YPtZn (I4mm)

The starting structure is that of YAg2 (I4/mmm), with Ag replaced by equal parts of Pt and Zn in one ordered arrangement.

The geometry is from PBEsol (VASP, 450 eV cutoff) under symmetry constraints. Values from the machine-learned potential MACE-MPA-0 follow a separate relaxation.

Computing times, on virtual CPUs of a shared server
Method | k-points | One run
PBEsol (VASP) | 12×12×12 | 72 s on 1 CPU
MACE-MPA-0 | n/a | under 1 s on 1 CPU
One run is the wall time to compute the 3-atom cell from scratch, at fixed geometry with those k-points, plus any analysis of its bands, orbitals and charges, which differs between methods.

The density of states is a broadened average over interpolated bands, and can be 20% or more from the value at the Fermi level itself. The Fermi velocity is from interpolated bands, which at times puts it 10 to 20% too low.

Property | PBEsol | MACE-MPA-0
Formation energy (eV/atom) | −0.753 | −0.785
Volume per atom (Å³) | 18.60 | 19.78
Bulk modulus (GPa) | 113 | 92
Density of states at E_F (states/eV per atom) | 0.45 | n/a
Shear modulus (GPa) | 30 | 19
Debye temperature from elasticity (K) | 214 | 174
Highest phonon at Γ (cm⁻¹) | 218 | 200
Mean Fermi velocity (10⁵ m/s) | 5.3 | n/a

It has no band gap in PBEsol.

At 0 K, PBEsol finds no imaginary vibration at the zone centre.

The crystal is tetragonal (I4mm). Its primitive cell in JSON:
{"lattice_angstrom": [[-3.5127, 0.0, 0.0], [0.0, 3.5127, 0.0], [1.7563, -1.7563, -4.5229]], "species": ["Zn", "Y", "Pt"], "fractional": [[0.3171, 0.3171, 0.6342], [0.0056, 0.0056, 0.0111], [0.6773, 0.6773, 0.3546]]}